Relaxed structures from a DFT study of interstitial Ta in RuSi (P213)

They can include metastable forms and reference structures, such as a clean host or a free molecule. Learned potentials proposed many of the starting structures, and made any amorphous part.

A periodic cell (Ru36Si36Ta, charge +3), relaxed in r2SCAN:
73
Lattice="0 -4.7051 -9.4102 -9.4102 0 4.7051 -4.7051 9.4102 0" pbc="T T T"
Ru -5.288 2.921 -7.651
Si -2.8 -2.747 -7.543
Si -5.084 -4.263 -6.663
Si -5.153 0.427 -6.676
Si -5.166 5.151 -6.713
Ru -7.651 -0.564 -6.563
Ru -2.98 -0.562 -6.58
Ru -7.608 4.178 -6.555
Ru -1.818 -2.875 -5.34
Ru -11.249 1.808 -5.346
Ru -6.556 1.806 -5.336
Ru -6.478 -2.903 -5.196
Si -9.046 -1.884 -5.158
Si -4.295 -1.903 -5.162
Si -9.026 2.764 -5.238
Si -4.347 2.791 -5.205
Si -11.354 -0.397 -4.381
Si -2.027 -0.424 -4.364
Si -6.621 4.316 -4.369
Si -6.673 -0.393 -4.336
Si -11.408 4.321 -4.286
Ru -8.908 -4.099 -4.216
Ru -4.235 0.549 -4.231
Ru -8.883 0.565 -4.223
Ru -8.807 5.294 -4.234
Ru -4.212 5.305 -4.197
Ru -10.018 -1.773 -2.973
Ru -10.016 2.873 -3.043
Ru -5.287 2.919 -2.994
Ru -5.293 7.693 -3.019
Ru -5.282 -1.769 -2.909
Si -2.861 1.971 -2.852
Si -7.486 6.707 -2.863
Si -7.539 -2.717 -2.798
Si -7.468 1.924 -2.848
Si -12.27 1.992 -2.849
Si -9.891 0.408 -2.016
Si -5.122 0.43 -2.02
Si -5.165 5.157 -2.029
Ru -7.669 -0.491 -1.863
Ru -2.931 -0.486 -1.889
Ru -2.958 4.191 -1.862
Ru -12.341 4.254 -1.866
Ta -9.888 5.236 -1.943
Ru -7.561 4.13 -1.755
Si -9.43 2.765 -0.818
Ru -11.393 1.736 -0.65
Ru -6.447 1.772 -0.661
Ru -1.824 1.847 -0.651
Ru -6.482 6.677 -0.672
Si -9.051 -1.869 -0.486
Si -4.287 2.779 -0.484
Ru -11.352 6.669 -0.488
Si -9.03 7.575 -0.46
Si -4.301 7.55 -0.443
Si -6.638 9.049 0.334
Si -6.657 -0.365 0.353
Si -11.438 4.372 0.374
Si -6.364 4.697 0.366
Ru -4.147 0.583 0.509
Ru -8.837 0.706 0.469
Ru -8.895 5.339 0.504
Ru -4.133 5.292 0.477
Si -7.891 3.142 0.674
Ru -5.348 2.928 1.715
Ru -10.071 2.955 1.675
Ru -9.999 7.677 1.769
Si -12.238 6.684 1.896
Si -7.514 6.715 1.879
Si -7.403 1.65 2.194
Si -9.872 0.464 2.668
Si -9.88 5.143 2.727
Ru -12.325 8.873 2.889

A periodic cell (Ru36Si36Ta, charge +1), relaxed in r2SCAN:
73
Lattice="0 -4.7051 -9.4102 -9.4102 0 4.7051 -4.7051 9.4102 0" pbc="T T T"
Si -2.668 -2.501 -7.67
Ru -5.297 2.903 -7.573
Ru -2.718 -0.33 -6.687
Si -5.06 0.517 -6.681
Si -4.43 -3.606 -6.59
Si -5.174 5.121 -6.596
Ru -7.594 -0.548 -6.467
Ru -7.61 4.06 -6.457
Si -10.284 4.084 -5.819
Ru -6.522 -2.994 -5.28
Ru -1.943 -2.884 -5.319
Ru -11.113 1.897 -5.265
Ru -6.469 1.782 -5.212
Si -8.974 -1.949 -5.136
Ta -4.218 -1.624 -5.115
Si -4.303 2.808 -5.032
Si -8.726 2.669 -4.869
Si -11.279 -0.321 -4.312
Si -1.943 -0.304 -4.296
Si -6.639 -0.43 -4.241
Si -6.62 4.322 -4.235
Ru -4.195 5.284 -4.155
Ru -8.956 -4.158 -4.116
Ru -8.816 0.543 -4.083
Ru -8.879 5.219 -4.142
Ru -4.197 0.603 -4.016
Si -11.613 4.282 -4.006
Ru -5.356 7.626 -2.97
Ru -9.876 -1.78 -2.932
Ru -5.313 -1.823 -2.809
Ru -9.99 2.93 -2.845
Ru -5.26 2.986 -2.838
Si -7.545 6.696 -2.762
Si -7.545 -2.737 -2.726
Si -7.433 1.946 -2.698
Si -12.191 1.984 -2.726
Si -2.773 2.036 -2.748
Si -9.804 0.475 -1.871
Si -9.831 5.137 -1.878
Si -5.114 5.191 -1.911
Ru -2.918 -0.489 -1.763
Si -5.144 0.427 -1.833
Ru -7.637 4.171 -1.785
Ru -2.866 4.243 -1.777
Ru -7.611 -0.532 -1.731
Ru -12.37 4.176 -1.747
Ru -1.806 1.862 -0.551
Ru -6.551 6.548 -0.57
Ru -6.515 1.836 -0.515
Ru -11.217 1.911 -0.477
Si -4.307 2.849 -0.452
Ru -11.254 6.471 -0.537
Si -9.002 7.474 -0.455
Si -9.061 -1.94 -0.445
Si -9.004 2.82 -0.372
Si -4.403 7.538 -0.43
Si -6.674 -0.364 0.443
Si -6.671 4.353 0.384
Si -6.641 9.025 0.419
Si -11.373 4.299 0.462
Ru -4.122 5.386 0.49
Ru -8.897 0.598 0.569
Ru -4.102 0.642 0.58
Ru -8.876 5.277 0.579
Ru -10.003 7.613 1.685
Ru -9.953 2.943 1.844
Ru -5.254 3.035 1.782
Si -7.474 1.963 1.925
Si -12.215 6.642 1.912
Si -7.471 6.597 1.956
Si -9.933 0.435 2.733
Si -9.806 5.139 2.782
Ru -12.455 8.841 2.876

A periodic cell (Ru36Si36Ta, charge -1), relaxed in r2SCAN:
73
Lattice="0 -4.7051 -9.4102 -9.4102 0 4.7051 -4.7051 9.4102 0" pbc="T T T"
Si -2.668 -2.51 -7.673
Ru -5.3 2.881 -7.579
Ru -2.727 -0.324 -6.709
Si -5.074 0.513 -6.693
Si -4.434 -3.592 -6.576
Si -5.18 5.106 -6.594
Ru -7.603 -0.496 -6.452
Ru -7.612 4.059 -6.487
Si -10.287 4.095 -5.827
Ru -1.946 -2.886 -5.326
Ru -11.103 1.904 -5.267
Ru -6.535 -3.043 -5.243
Ru -6.464 1.798 -5.187
Si -8.947 -1.96 -5.136
Ta -4.221 -1.616 -5.13
Si -4.291 2.799 -5.019
Si -8.717 2.701 -4.84
Si -11.268 -0.32 -4.318
Si -1.951 -0.314 -4.3
Si -6.612 4.317 -4.251
Si -6.646 -0.426 -4.232
Ru -4.196 5.277 -4.164
Ru -8.978 -4.179 -4.111
Ru -8.82 0.556 -4.071
Ru -8.863 5.178 -4.131
Ru -4.205 0.595 -3.994
Si -11.615 4.276 -4.002
Ru -5.357 7.631 -2.967
Ru -9.872 -1.782 -2.938
Ru -5.312 -1.809 -2.806
Ru -9.999 2.932 -2.825
Ru -5.255 2.994 -2.83
Si -7.557 6.703 -2.774
Si -7.542 -2.735 -2.748
Si -7.422 1.94 -2.692
Si -12.202 1.98 -2.725
Si -2.775 2.036 -2.746
Si -9.812 0.478 -1.872
Si -9.818 5.148 -1.874
Si -5.111 5.192 -1.914
Ru -2.91 -0.487 -1.764
Si -5.141 0.421 -1.816
Ru -7.633 4.164 -1.775
Ru -2.851 4.251 -1.784
Ru -7.624 -0.52 -1.729
Ru -12.376 4.17 -1.743
Ru -1.804 1.869 -0.55
Ru -11.272 6.47 -0.553
Ru -6.551 6.543 -0.579
Ru -6.509 1.834 -0.51
Ru -11.223 1.896 -0.473
Si -4.29 2.849 -0.459
Si -9.011 7.479 -0.464
Si -9.064 -1.943 -0.446
Si -9.009 2.822 -0.369
Si -4.406 7.54 -0.433
Si -6.681 -0.363 0.444
Si -6.668 4.359 0.398
Si -6.646 9.021 0.422
Si -11.367 4.304 0.459
Ru -8.874 5.284 0.545
Ru -4.116 5.392 0.465
Ru -8.887 0.609 0.58
Ru -4.107 0.626 0.579
Ru -5.228 3.037 1.743
Ru -10.014 7.608 1.68
Ru -9.951 2.944 1.846
Si -12.221 6.64 1.908
Si -7.463 1.985 1.953
Si -7.476 6.58 1.967
Si -9.932 0.435 2.735
Si -9.798 5.151 2.77
Ru -12.458 8.835 2.876

A periodic cell (Ru36Si36Ta, atomic moments summing to 1 μB), relaxed in r2SCAN:
73
Lattice="0 -4.7051 -9.4102 -9.4102 0 4.7051 -4.7051 9.4102 0" pbc="T T T"
Si -2.671 -2.507 -7.667
Ru -5.301 2.896 -7.576
Ru -2.72 -0.325 -6.693
Si -5.066 0.514 -6.686
Si -4.447 -3.601 -6.592
Si -5.176 5.116 -6.595
Ru -7.603 -0.525 -6.462
Ru -7.615 4.063 -6.468
Si -10.282 4.085 -5.817
Ru -6.523 -3.016 -5.258
Ru -1.936 -2.885 -5.319
Ru -11.106 1.897 -5.266
Ru -6.467 1.788 -5.205
Si -8.963 -1.951 -5.132
Ta -4.213 -1.626 -5.129
Si -4.298 2.803 -5.029
Si -8.721 2.674 -4.862
Si -11.277 -0.321 -4.314
Si -1.944 -0.305 -4.296
Si -6.641 -0.432 -4.244
Si -6.62 4.321 -4.24
Ru -4.194 5.281 -4.157
Ru -8.967 -4.164 -4.112
Ru -8.817 0.544 -4.075
Ru -8.875 5.207 -4.137
Ru -4.202 0.597 -4.01
Si -11.616 4.282 -4.004
Ru -5.356 7.631 -2.964
Ru -9.879 -1.781 -2.933
Ru -5.313 -1.818 -2.812
Ru -9.991 2.929 -2.839
Ru -5.258 2.989 -2.839
Si -7.548 6.697 -2.766
Si -7.546 -2.737 -2.732
Si -7.43 1.946 -2.696
Si -12.194 1.983 -2.727
Si -2.776 2.035 -2.749
Si -9.805 0.477 -1.869
Si -9.829 5.139 -1.879
Si -5.113 5.191 -1.911
Ru -2.92 -0.489 -1.766
Si -5.146 0.425 -1.829
Ru -7.637 4.173 -1.783
Ru -2.861 4.245 -1.78
Ru -7.616 -0.53 -1.727
Ru -12.371 4.173 -1.747
Ru -1.806 1.862 -0.552
Ru -6.553 6.546 -0.573
Ru -6.513 1.836 -0.512
Ru -11.215 1.906 -0.476
Si -4.298 2.849 -0.458
Ru -11.258 6.47 -0.544
Si -9.005 7.474 -0.457
Si -9.061 -1.94 -0.44
Si -9.003 2.822 -0.368
Si -4.404 7.541 -0.431
Si -6.676 -0.362 0.445
Si -6.67 4.355 0.391
Si -6.646 9.022 0.419
Si -11.37 4.301 0.46
Ru -4.119 5.393 0.477
Ru -8.892 0.604 0.576
Ru -4.104 0.633 0.575
Ru -8.875 5.278 0.565
Ru -10.007 7.613 1.684
Ru -9.954 2.945 1.847
Ru -5.233 3.037 1.756
Si -7.465 1.974 1.94
Si -12.216 6.642 1.911
Si -7.474 6.593 1.959
Si -9.93 0.436 2.737
Si -9.804 5.143 2.777
Ru -12.453 8.84 2.88

A periodic cell (Ru36Si36Ta, charge +2, atomic moments summing to 1 μB), relaxed in r2SCAN:
73
Lattice="0 -4.7051 -9.4102 -9.4102 0 4.7051 -4.7051 9.4102 0" pbc="T T T"
Ru -5.286 2.921 -7.652
Si -2.791 -2.742 -7.547
Si -5.072 -4.267 -6.651
Si -5.135 0.433 -6.673
Si -5.163 5.149 -6.718
Ru -7.638 -0.564 -6.601
Ru -2.966 -0.559 -6.574
Ru -7.606 4.167 -6.555
Ru -11.254 1.808 -5.352
Ru -1.808 -2.88 -5.349
Ru -6.554 1.8 -5.341
Ru -6.489 -2.906 -5.193
Si -9.035 -1.886 -5.168
Si -4.295 -1.909 -5.176
Si -9.027 2.764 -5.235
Si -4.352 2.795 -5.201
Si -11.355 -0.395 -4.378
Si -6.671 -0.399 -4.354
Si -2.025 -0.422 -4.359
Si -6.617 4.312 -4.37
Si -11.4 4.315 -4.289
Ru -8.913 -4.1 -4.218
Ru -4.242 0.549 -4.235
Ru -8.876 0.557 -4.241
Ru -8.794 5.298 -4.243
Ru -4.217 5.297 -4.185
Ru -10.009 -1.767 -2.975
Ru -10.02 2.856 -3.046
Ru -5.299 2.91 -2.987
Ru -5.293 7.696 -3.018
Ru -5.278 -1.765 -2.919
Si -7.48 6.701 -2.859
Si -7.54 -2.713 -2.802
Si -7.488 1.925 -2.826
Si -12.266 1.984 -2.847
Si -2.866 1.963 -2.844
Si -9.888 0.43 -2.021
Si -5.12 0.428 -2.025
Si -5.174 5.147 -2.011
Ta -9.889 5.257 -1.958
Ru -7.673 -0.486 -1.861
Ru -2.929 -0.483 -1.895
Ru -2.967 4.187 -1.855
Ru -12.34 4.251 -1.873
Ru -7.552 4.12 -1.718
Si -9.503 2.856 -0.803
Ru -6.499 6.671 -0.662
Ru -11.405 1.735 -0.635
Ru -6.43 1.757 -0.649
Ru -1.821 1.849 -0.644
Si -9.053 -1.869 -0.485
Si -4.279 2.77 -0.48
Ru -11.361 6.672 -0.483
Si -4.311 7.548 -0.453
Si -9.028 7.575 -0.461
Si -6.634 9.046 0.33
Si -6.669 -0.375 0.357
Si -11.445 4.381 0.375
Si -6.382 4.702 0.42
Ru -4.134 0.571 0.517
Ru -8.842 0.734 0.469
Ru -8.929 5.33 0.493
Ru -4.137 5.298 0.477
Si -7.913 3.117 0.646
Ru -5.31 2.922 1.714
Ru -10.088 2.966 1.689
Ru -9.997 7.674 1.766
Si -12.242 6.688 1.896
Si -7.517 6.705 1.875
Si -7.325 1.637 2.148
Si -9.862 0.475 2.667
Si -9.88 5.143 2.733
Ru -12.322 8.88 2.887

A periodic cell (Ru36Si36Ta, charge +3), relaxed in r2SCAN:
73
Lattice="0 -4.7051 -9.4102 -9.4102 0 4.7051 -4.7051 9.4102 0" pbc="T T T"
Si -2.942 -1.426 -8.68
Ru -5.2 2.958 -7.561
Si -2.783 -3.045 -7.147
Si -5.08 -4.326 -6.612
Si -5.078 0.438 -6.598
Si -5.024 5.15 -6.6
Ru -7.482 -0.559 -6.493
Ru -2.807 -0.463 -6.426
Ru -7.533 4.12 -6.449
Ru -6.389 -2.88 -5.263
Ru -11.126 1.97 -5.34
Ru -1.704 -2.917 -5.154
Ru -6.419 1.811 -5.238
Si -8.96 -1.934 -5.13
Si -4.198 -1.933 -5.055
Si -8.91 2.811 -5.077
Si -4.248 2.802 -5.073
Si -6.49 -0.437 -4.297
Si -11.249 4.341 -4.271
Si -1.88 -0.394 -4.171
Ru -8.681 0.541 -4.195
Si -6.589 4.296 -4.218
Ru -8.763 -4.114 -4.127
Ru -4.111 0.548 -4.077
Ru -8.797 5.24 -4.114
Ru -4.047 5.262 -4.074
Si -10.965 0.24 -3.993
Ru -10.027 -1.837 -2.92
Ru -5.182 -1.848 -2.883
Ru -5.218 2.885 -2.886
Ru -9.928 2.865 -2.831
Ru -5.172 7.589 -2.847
Si -7.371 -2.812 -2.737
Si -7.442 1.948 -2.748
Si -2.726 1.958 -2.718
Si -7.401 6.611 -2.71
Si -12.177 2.028 -2.62
Si -5.105 0.317 -1.9
Si -9.75 5.097 -1.899
Si -5.026 5.125 -1.874
Ru -7.489 -0.639 -1.75
Ru -2.851 -0.597 -1.771
Ru -12.257 4.205 -1.751
Ru -7.531 4.157 -1.753
Ta -9.737 0.482 -1.717
Ru -2.829 4.141 -1.593
Si -4.436 2.519 -0.71
Ru -1.736 1.696 -0.571
Ru -6.553 1.764 -0.536
Ru -11.103 6.473 -0.519
Ru -6.412 6.501 -0.494
Si -8.916 -1.965 -0.377
Ru -11.269 1.94 -0.359
Si -8.907 7.444 -0.389
Si -4.218 7.562 -0.389
Si -8.956 2.824 -0.325
Si -6.574 4.293 0.448
Si -6.572 8.944 0.417
Si -6.577 -0.436 0.463
Si -11.272 4.328 0.503
Ru -4.076 0.513 0.571
Ru -8.834 0.554 0.645
Ru -8.769 5.256 0.604
Ru -4.051 5.39 0.643
Ru -5.11 2.897 1.75
Ru -9.895 7.623 1.791
Ru -9.908 2.947 1.897
Si -12.112 6.693 1.919
Si -7.375 1.945 1.955
Si -7.39 6.636 1.961
Si -9.743 0.368 2.824
Si -9.717 5.147 2.823
Ru -12.214 8.924 2.908

A periodic cell (Ru36Si36Ta, charge +2, atomic moments summing to 1 μB), relaxed in r2SCAN:
73
Lattice="0 -4.7051 -9.4102 -9.4102 0 4.7051 -4.7051 9.4102 0" pbc="T T T"
Si -2.224 -0.474 -8.729
Ru -5.312 2.933 -7.631
Si -2.803 -2.754 -7.447
Si -5.114 -4.195 -6.66
Si -5.206 0.43 -6.649
Si -5.203 5.12 -6.641
Ru -7.728 -0.525 -6.492
Ru -2.978 -0.532 -6.469
Ru -7.645 4.187 -6.507
Ru -1.891 -2.878 -5.262
Ru -6.559 1.806 -5.282
Ru -6.497 -2.851 -5.234
Ru -11.165 1.667 -5.227
Si -4.36 2.752 -5.173
Si -4.318 -1.908 -5.077
Si -8.979 2.722 -5.126
Si -8.666 -2.016 -4.792
Si -6.611 -0.384 -4.285
Si -1.998 -0.359 -4.284
Si -11.338 4.314 -4.293
Si -6.718 4.285 -4.305
Ru -4.343 5.185 -4.271
Ru -4.212 0.58 -4.166
Ru -8.882 5.281 -4.154
Ru -8.853 -4.164 -4.096
Ru -8.799 0.534 -4.041
Ru -5.276 -1.787 -2.866
Ru -9.987 2.918 -2.935
Ru -5.317 2.892 -2.94
Ru -5.324 7.674 -2.932
Ru -9.991 -1.782 -2.808
Si -2.814 1.94 -2.801
Si -12.213 1.972 -2.807
Si -7.527 6.704 -2.786
Si -7.454 -2.801 -2.67
Si -7.477 1.959 -2.733
Si -9.833 5.137 -1.957
Si -5.212 5.125 -1.989
Si -9.807 0.435 -1.874
Si -5.144 0.444 -1.926
Ru -2.977 4.192 -1.91
Ru -2.896 -0.441 -1.824
Ru -12.347 4.15 -1.828
Ru -7.604 4.179 -1.848
Ru -7.591 -0.565 -1.736
Ru -11.275 1.803 -0.601
Ru -6.517 1.825 -0.554
Ru -6.48 6.568 -0.618
Ru -1.704 1.975 -0.55
Si -9.023 2.793 -0.514
Ru -11.241 6.482 -0.48
Si -8.986 7.575 -0.476
Si -9.078 -1.905 -0.442
Si -4.346 2.829 -0.423
Si -4.28 7.537 -0.402
Si -11.543 4.211 0.345
Si -6.605 4.322 0.355
Ru -8.737 5.341 0.387
Si -6.635 9.078 0.388
Si -6.674 -0.335 0.46
Ru -8.904 0.626 0.523
Ru -4.127 0.653 0.537
Ru -4.243 5.298 0.561
Ru -10.024 2.959 1.65
Ru -9.917 7.734 1.745
Ru -5.33 2.944 1.801
Si -7.526 2.003 1.929
Ta -12.399 6.724 1.882
Si -7.499 6.686 1.909
Si -10.215 5.467 2.009
Si -9.877 0.515 2.731
Ru -7.657 -0.397 2.929
Si -10.099 4.133 3.72

A periodic cell (Ru36Si36Ta, charge +1), relaxed in r2SCAN:
73
Lattice="0 -4.7051 -9.4102 -9.4102 0 4.7051 -4.7051 9.4102 0" pbc="T T T"
Ta -2.015 -0.505 -8.685
Ru -5.265 2.926 -7.589
Si -2.843 1.917 -7.462
Si -2.781 -2.781 -7.374
Si -5.142 -4.241 -6.66
Si -5.257 0.378 -6.6
Si -5.125 5.111 -6.557
Ru -7.64 4.234 -6.463
Ru -7.691 -0.696 -6.408
Ru -3.07 -0.554 -6.441
Si -8.895 1.324 -6.383
Ru -11.073 1.806 -5.288
Ru -6.688 1.784 -5.331
Ru -6.525 -2.976 -5.192
Ru -1.852 -2.909 -5.155
Si -4.384 2.73 -5.115
Si -4.364 -1.953 -5.043
Si -8.872 -2.076 -4.886
Si -8.939 3.003 -4.832
Si -11.363 4.219 -4.276
Si -2.061 -0.463 -4.229
Si -6.65 -0.448 -4.212
Si -6.679 4.327 -4.244
Ru -4.312 0.537 -4.098
Ru -13.544 5.136 -4.116
Ru -4.192 5.249 -4.113
Ru -8.911 5.259 -4.061
Ru -8.904 0.455 -4.044
Ru -5.369 2.899 -2.936
Ru -5.287 7.602 -2.879
Ru -5.3 -1.85 -2.844
Si -2.836 1.877 -2.805
Ru -10.021 2.853 -2.817
Si -7.507 6.668 -2.76
Si -7.465 -2.849 -2.696
Ru -9.786 -1.947 -2.706
Si -7.514 1.911 -2.709
Si -5.157 0.395 -1.874
Ru -3.021 4.102 -1.867
Si -5.214 5.091 -1.934
Ru -2.921 -0.53 -1.79
Si -9.84 0.326 -1.811
Si -9.86 5.07 -1.843
Ru -7.569 -0.581 -1.729
Ru -12.345 4.1 -1.728
Ru -7.659 4.145 -1.737
Ru -1.747 1.889 -0.559
Ru -6.558 6.525 -0.57
Ru -11.286 1.705 -0.54
Ru -6.525 1.8 -0.528
Si -9.03 2.689 -0.462
Ru -11.219 6.458 -0.496
Si -9.034 7.476 -0.454
Si -4.352 2.823 -0.368
Si -4.32 7.475 -0.414
Si -9.002 -1.961 -0.348
Si -6.658 -0.373 0.434
Si -6.692 4.287 0.448
Si -6.591 9.092 0.376
Si -11.393 4.255 0.458
Ru -8.886 0.489 0.552
Ru -4.116 0.63 0.561
Ru -4.307 5.266 0.585
Ru -8.862 5.269 0.671
Si -7.42 6.966 1.613
Ru -10.011 2.752 1.67
Ru -9.951 7.7 1.735
Ru -5.359 2.867 1.851
Si -12.132 6.611 1.927
Si -7.52 1.846 1.962
Si -9.837 0.378 2.777
Ru -12.319 8.809 2.902
Si -10.184 4.256 3.284

A periodic cell (Ru36Si36Ta, charge +1), relaxed in r2SCAN:
73
Lattice="0 -4.7051 -9.4102 -9.4102 0 4.7051 -4.7051 9.4102 0" pbc="T T T"
Ru -5.24 2.831 -7.635
Si -2.739 -2.774 -7.534
Si -5.068 0.356 -6.726
Si -5.123 5.048 -6.688
Si -5.075 -4.379 -6.64
Ru -2.733 -0.457 -6.644
Ru -7.567 4.043 -6.49
Ru -6.564 -3.027 -5.334
Ru -1.804 -2.971 -5.307
Ru -11.187 1.702 -5.301
Ru -6.457 1.674 -5.341
Si -9.018 -2.018 -5.187
Ta -4.187 -1.953 -5.242
Si -9.009 2.675 -5.181
Si -4.266 2.734 -5.166
Si -6.605 -0.789 -4.708
Si -11.33 -0.482 -4.35
Si -11.396 4.197 -4.352
Si -1.887 -0.445 -4.326
Si -6.602 4.261 -4.333
Ru -8.876 -4.222 -4.199
Ru -4.132 0.491 -4.157
Ru -8.851 5.162 -4.185
Ru -4.122 5.172 -4.174
Ru -8.73 0.48 -4.141
Si -6.323 0.705 -3.124
Ru -9.931 -1.865 -2.978
Ru -5.308 2.879 -2.966
Ru -5.259 7.515 -2.957
Ru -5.318 -1.8 -2.857
Ru -10.038 2.865 -2.938
Si -7.522 -2.85 -2.771
Si -12.216 1.908 -2.807
Si -2.747 1.895 -2.807
Si -7.804 2.28 -2.805
Si -7.475 6.576 -2.804
Si -9.868 5.111 -1.969
Si -5.11 5.091 -1.951
Si -9.805 0.359 -1.942
Ru -2.77 -0.635 -1.82
Ru -12.324 4.13 -1.847
Ru -2.939 4.071 -1.819
Ru -7.644 4.234 -1.773
Ru -7.666 -0.694 -1.74
Si -4.805 0.273 -1.587
Ru -6.54 1.686 -0.718
Ru -11.199 1.806 -0.573
Ru -1.802 1.755 -0.584
Ru -11.21 6.431 -0.559
Ru -6.494 6.465 -0.569
Si -4.297 7.415 -0.464
Si -9.017 -2.058 -0.421
Si -4.31 2.694 -0.433
Si -9.002 2.752 -0.41
Si -8.961 7.397 -0.423
Si -6.66 -0.495 0.422
Si -11.348 4.214 0.364
Si -6.64 4.262 0.404
Si -6.569 8.935 0.395
Ru -8.87 0.507 0.507
Ru -8.878 5.22 0.53
Ru -4.149 5.222 0.489
Ru -4.073 0.436 0.592
Si -7.473 1.852 1.825
Ru -9.994 2.848 1.768
Ru -5.255 2.832 1.765
Ru -9.955 7.545 1.776
Si -12.169 6.565 1.906
Si -7.47 6.584 1.877
Si -9.818 0.341 2.736
Ru -7.683 4.067 2.75
Si -9.872 5.049 2.709
Ru -12.317 8.768 2.862

A periodic cell (Ru36Si36Ta, charge +3), relaxed in r2SCAN:
73
Lattice="0 -4.7051 -9.4102 -9.4102 0 4.7051 -4.7051 9.4102 0" pbc="T T T"
Ta -2.061 -0.469 -8.752
Ru -5.25 2.943 -7.602
Si -2.842 1.927 -7.471
Si -2.805 -2.806 -7.378
Si -5.153 -4.247 -6.66
Si -5.231 0.36 -6.588
Ru -7.653 4.216 -6.466
Si -5.137 5.098 -6.545
Ru -7.682 -0.687 -6.424
Ru -2.969 -0.585 -6.402
Si -8.873 1.358 -6.376
Ru -11.069 1.823 -5.289
Ru -6.675 1.772 -5.325
Ru -6.523 -2.964 -5.186
Ru -1.846 -2.927 -5.158
Si -4.36 -1.958 -5.054
Si -4.382 2.736 -5.125
Si -8.895 -2.028 -4.888
Si -8.943 3.013 -4.813
Si -11.371 4.238 -4.253
Si -6.656 -0.458 -4.226
Si -2.002 -0.453 -4.209
Si -6.675 4.307 -4.248
Ru -8.847 -4.205 -4.093
Ru -8.92 0.441 -4.063
Ru -4.267 0.533 -4.143
Ru -4.195 5.239 -4.116
Ru -8.896 5.271 -4.057
Ru -5.374 2.87 -2.941
Ru -5.278 7.586 -2.863
Ru -5.29 -1.823 -2.844
Si -2.827 1.865 -2.797
Ru -10.018 2.861 -2.798
Si -7.46 -2.833 -2.689
Ru -9.906 -1.936 -2.713
Si -7.523 1.896 -2.71
Si -7.503 6.672 -2.749
Si -5.152 0.41 -1.896
Ru -3.021 4.076 -1.882
Si -5.22 5.07 -1.935
Ru -2.917 -0.517 -1.789
Si -9.845 0.344 -1.82
Si -9.851 5.078 -1.838
Ru -7.605 -0.597 -1.741
Ru -12.341 4.109 -1.738
Ru -7.65 4.142 -1.734
Ru -6.56 6.516 -0.566
Ru -11.295 1.716 -0.541
Ru -6.535 1.792 -0.529
Ru -1.746 1.864 -0.536
Si -9.023 2.687 -0.459
Ru -11.219 6.46 -0.497
Si -4.366 2.813 -0.375
Si -9.031 7.478 -0.447
Si -4.315 7.469 -0.408
Si -9.002 -1.964 -0.333
Si -6.666 -0.382 0.419
Si -11.391 4.25 0.448
Si -6.607 9.084 0.395
Ru -4.127 0.612 0.547
Si -6.696 4.271 0.459
Ru -8.883 0.483 0.56
Ru -4.33 5.258 0.608
Ru -8.864 5.269 0.678
Si -7.391 6.944 1.615
Ru -10 2.751 1.67
Ru -9.974 7.701 1.734
Ru -5.338 2.849 1.863
Si -12.142 6.613 1.929
Si -7.513 1.847 1.965
Si -9.836 0.38 2.776
Ru -12.325 8.816 2.936
Si -10.181 4.308 3.22
